Cd3B2Ge3C2 (P-6m2)

Cd3B2Ge3C2 was derived from Hg3B2Ge3C2 (P-6m2; itself made from Al3BC by substitution) by replacing Hg by Cd.

We optimised the atoms and lattice with plane-wave PBE in GPAW, keeping the symmetry.

Computing times, on virtual CPUs of a shared server
Method | k-points | One run
PBE (GPAW) | 10×10×2 | 84 s on 2 CPUs
r2SCAN+rVV10 (VASP) | 10×10×2 | not given
One run is the wall time to compute the 10-atom cell from scratch, at fixed geometry with those k-points, plus any analysis of its bands, orbitals and charges, which differs between methods.

A machine-learned potential finds that this structure, once disturbed, distorts and gains at least 137 meV per atom. The density of states is a broadened average over interpolated bands, and can be 20% or more from the value at the Fermi level itself. The formation energy's elemental references include diamond-cubic C.

{"space_group": "P-6m2 (No. 187)", "abc_angstrom": [3.626, 3.626, 13.923], "angles": [90, 90, 120], "sites": [["B", "2g", 0, 0, 0.2026], ["C", "1c", 0.3333, 0.6667, 0], ["C", "1f", 0.6667, 0.3333, 0.5], ["Ge", "2h", 0.3333, 0.6667, 0.1562], ["Ge", "1b", 0, 0, 0.5], ["Cd", "2i", 0.6667, 0.3333, 0.3186], ["Cd", "1a", 0, 0, 0]]}

Property | PBE
Formation energy (eV/atom) | 0.878
Volume per atom (Å³) | 15.85
Density of states at E_F (states/eV per atom) | 0.33

It has no band gap in PBE. The machine-learned potential PET-OMat-S has no result, as it relaxes the parent to another structure.

In PBE it is unstable against its elements.